Crystal record: In5C3N (P63mc)

This crystal was derived from Al5C3N (P63mc) by replacing Al by In.

How was it computed?
The geometry is from PBEsol (VASP, 520 eV cutoff) under symmetry constraints. Values from the machine-learned potential PET-OMat-S follow a separate relaxation.

Computing times, on virtual CPUs of a shared server
Method | k-points | One run
PBEsol (VASP) | 7×7×1 | 3.5 min on 2 CPUs
r2SCAN (VASP) | 7×7×1 | 26 min on 2 CPUs
PET-OMat-S | n/a | under 1 s on 1 CPU
One run is the wall time to compute the 18-atom cell from scratch, at fixed geometry with those k-points, plus any analysis of its bands, orbitals and charges, which differs between methods.

The formation energy's elemental references include diamond-cubic C.

Where are the atoms?
{"space_group": "P63mc (No. 186)", "abc_angstrom": [3.691, 3.691, 25.191], "angles": [90, 90, 120], "sites": [["C", "2a", 0, 0, 0.2468], ["C", "2b", 0.3333, 0.6667, 0.368], ["C", "2a", 0, 0, 0.0029], ["N", "2b", 0.3333, 0.6667, 0.13], ["In", "2a", 0, 0, 0.1573], ["In", "2b", 0.3333, 0.6667, 0.0454], ["In", "2b", 0.3333, 0.6667, 0.2574], ["In", "2b", 0.3333, 0.6667, 0.4542], ["In", "2a", 0, 0, 0.3509]]}

What does the calculation predict?
Property | Method and value
Formation energy (eV/atom) | PBEsol gives 0.776, PET-OMat-S gives 0.778
Volume per atom (Å³) | PBEsol gives 16.51, PET-OMat-S gives 17.22
Bulk modulus (GPa) | PET-OMat-S gives 94

It has no band gap in PBEsol.

What is known of its stability?
At 0 K, PET-OMat-S finds no imaginary vibration in a supercell of 72 atoms. In PBEsol it is unstable against its elements.